Zr2Nb2CB3 (Cmmm)

Zr2Nb2CB3 was derived from Zr2Nb2CN3 (Cmmm; itself made from NbN by substitution) by replacing N by B.

Method
We optimised the atoms and lattice with plane-wave r2SCAN in our DFT code, keeping the symmetry. For comparison we relaxed it with PBEsol (our DFT code) and the machine-learned potential MACE-MPA-0.

Computing times, on virtual CPUs of a shared AMD EPYC server
Method | k-points | One run
r2SCAN (our DFT code) | 8×8×12 | 72 s on 1 CPU
r2SCAN (VASP) | 8×8×12 | not given
PBEsol (our DFT code) | 8×8×12 | 51 s on 1 CPU
r2SCAN (our DFT code, second run) | 8×8×12 | 73 s on 2 CPUs
HSE06 (our DFT code) | 7×7×10 | 61 s on 6 CPUs
HSEsol (our DFT code) | 7×7×10 | 59 s on 6 CPUs
MACE-MPA-0 | n/a | under 1 s on 1 CPU
PBEsol+DMFT (w2dynamics) | 10×6×6 | not given
One run is the wall time to compute the 8-atom cell from scratch, at fixed geometry with those k-points, plus any analysis of its bands, orbitals and charges, which differs between methods. DMFT's k-points and times are for primitive cells, which can have fewer atoms, and one run covers its bands and all the iterations of its loop.

The formation energy's elemental references include diamond-cubic C. The resistivity is only the part that phonons cause in a perfect, ordered crystal, by the Boltzmann equation with harmonic phonons and no thermal expansion. In tests, half of 74 compounds measured 1.1 to 2 times r2SCAN's value, or 1.2 to 2.1 times PBEsol's, in part from their defects. A quarter measured more, carbides often several times as much, and a few about a third less than was computed. The mean over directions is the inverse of the mean conductivity, and is near a polycrystal's value.

Structure
Orthorhombic, Cmmm (No. 65), with a = 6.668 Å, b = 9.405 Å, c = 3.316 Å
C 2b (0, 1/2, 0)
B 2a (0, 0, 0), 4f (1/4, 1/4, 1/2)
Zr 4h (0.258, 0, 1/2)
Nb 4i (0, 0.251, 0)

Properties
Property | Method and value
Formation energy (eV/atom) | r2SCAN gives −0.692, PBEsol gives −0.635, MACE-MPA-0 gives −0.585
Volume per atom (Å³) | r2SCAN gives 13.00, PBEsol gives 12.68, MACE-MPA-0 gives 13.16
Resistivity from phonons at 300 K (mean over directions), in μΩ cm | PBEsol gives 8.33
Bulk modulus (GPa) | PBEsol gives 223, MACE-MPA-0 gives 238

It has no band gap in r2SCAN, and the states at the Fermi level are mainly B p, Nb d and Zr d. It has none in HSE06 or HSEsol either. Dynamical mean-field theory (PBEsol+DMFT in w2dynamics; U = 3.1 eV and J = 0.48 eV on Nb d) describes the paramagnet at 600 K. Such results depend on U and J. The paramagnet is a Fermi liquid. It has a mass enhancement of 1.0 and no large unscreened d moment.

Stability
At 0 K, PBEsol finds no imaginary vibration in a supercell of 128 atoms.